Relaxed structures: Ta2RuSi2

Films of Ta2RuSi2 were cut with (001) or (100) faces. Each has the bulk's composition, and bare surfaces. Indices refer to the conventional cell of the ordered crystal (C2/m). The in-plane lattice was held at the bulk's, and all atoms relaxed.

Ta2RuSi2 (C2/m), relaxed in PBEsol:
{"group": "C2/m", "cell": {"a": 9.747, "b": 3.84, "c": 9.013, "beta": 118.46}, "sites": [["Ru", "4i", 0.221, 0.5, 0.8688], ["Si", "4i", 0.0247, 0.5, 0.3825], ["Si", "4i", 0.1362, 0.5, 0.0749], ["Ta", "4i", 0.0134, 0, 0.1827], ["Ta", "4i", 0.1871, 0, 0.5973]]}

Ta2RuSi2 (C2/m), relaxed in r2SCAN+rVV10:
{"group": "C2/m", "cell": {"a": 9.784, "b": 3.827, "c": 9.047, "beta": 118.6}, "sites": [["Ru", "4i", 0.221, 0.5, 0.8689], ["Si", "4i", 0.0234, 0.5, 0.3825], ["Si", "4i", 0.1356, 0.5, 0.0738], ["Ta", "4i", 0.0139, 0, 0.183], ["Ta", "4i", 0.1881, 0, 0.5976]]}

The (001) surface of Ta2RuSi2 (C2/m), 7.9 Å film, relaxed in r2SCAN:
10
Lattice="3.8347 0 0 -1.9173 4.9032 0 0 0 19.382" pbc="T T F"
Si 1.917 2.709 6.425
Ta 0 0.792 6.674
Ta 0 3.618 8.115
Ru 1.917 1.599 8.639
Si 0 0.421 9.164
Si 1.917 3.316 10.218
Ru 0 2.139 10.743
Ta 1.917 0.12 11.267
Ta 1.917 2.945 12.708
Si 0 1.029 12.957

The (001) surface of Ta2RuSi2 (C2/m), 7.9 Å film, relaxed in PBEsol:
10
Lattice="3.8402 0 0 -1.9201 4.8736 0 0 0 19.382" pbc="T T F"
Si 1.92 2.742 6.442
Ta 0 0.811 6.686
Ta 0 3.596 8.151
Ru 1.92 1.59 8.635
Si 0 0.418 9.157
Si 1.92 3.297 10.225
Ru 0 2.125 10.747
Ta 1.92 0.119 11.231
Ta 1.92 2.904 12.696
Si 0 0.973 12.94

The (001) surface of Ta2RuSi2 (C2/m), 7.9 Å film, relaxed in r2SCAN+rVV10:
10
Lattice="3.827 0 0 -1.9135 4.8921 0 0 0 19.382" pbc="T T F"
Si 1.913 2.711 6.426
Ta 0 0.79 6.677
Ta 0 3.61 8.124
Ru 1.913 1.597 8.639
Si 0 0.42 9.163
Si 1.913 3.309 10.219
Ru 0 2.132 10.743
Ta 1.913 0.119 11.258
Ta 1.913 2.94 12.705
Si 0 1.018 12.956

The (100) surface of Ta2RuSi2 (C2/m), 8.6 Å film, relaxed in r2SCAN:
20
Lattice="3.8347 0 0 0 9.0676 0 0 0 21.3403" pbc="T T F"
Ta 0 1.9 6.805
Si 1.917 3.638 6.79
Si 1.917 0.047 7.252
Ru 1.917 6.703 8.124
Ta 0 4.509 8.288
Ru 0 9.042 8.589
Ta 1.917 2.193 9.133
Si 0 6.8 9.447
Si 0 3.4 10.615
Ta 1.917 5.202 10.62
Si 0 0.995 10.725
Ta 1.917 8.26 10.721
Si 0 6.663 11.893
Ta 1.917 2.201 12.207
Ru 0 4.421 12.752
Ta 0 8.954 13.052
Ru 1.917 6.759 13.216
Si 1.917 4.348 14.088
Si 1.917 0.756 14.55
Ta 0 2.495 14.535

The (100) surface of Ta2RuSi2 (C2/m), 8.6 Å film, relaxed in PBEsol:
20
Lattice="3.8402 0 0 0 9.0125 0 0 0 21.3403" pbc="T T F"
Ta 0 1.909 6.842
Si 1.92 3.648 6.807
Si 1.92 0.036 7.269
Ru 1.92 6.615 8.121
Ta 0 4.487 8.299
Ru 0 8.982 8.598
Ta 1.92 2.174 9.135
Si 0 6.758 9.456
Si 0 3.382 10.611
Ta 1.92 5.17 10.625
Si 0 0.986 10.73
Ta 1.92 8.21 10.715
Si 0 6.622 11.884
Ta 1.92 2.194 12.205
Ru 0 4.399 12.743
Ta 0 8.893 13.041
Ru 1.92 6.765 13.219
Si 1.92 4.332 14.071
Si 1.92 0.72 14.533
Ta 0 2.46 14.499

The (100) surface of Ta2RuSi2 (C2/m), 8.6 Å film, relaxed in r2SCAN+rVV10:
20
Lattice="3.827 0 0 0 9.0465 0 0 0 21.3403" pbc="T T F"
Ta 0 1.9 6.81
Si 1.913 3.645 6.788
Si 1.913 0.04 7.248
Ru 1.913 6.668 8.117
Ta 0 4.502 8.294
Ru 0 9.02 8.591
Ta 1.913 2.188 9.131
Si 0 6.786 9.452
Si 0 3.39 10.616
Ta 1.913 5.189 10.62
Si 0 0.994 10.724
Ta 1.913 8.242 10.72
Si 0 6.645 11.888
Ta 1.913 2.197 12.21
Ru 0 4.411 12.749
Ta 0 8.929 13.047
Ru 1.913 6.763 13.223
Si 1.913 4.344 14.092
Ta 0 2.484 14.53
Si 1.913 0.74 14.552
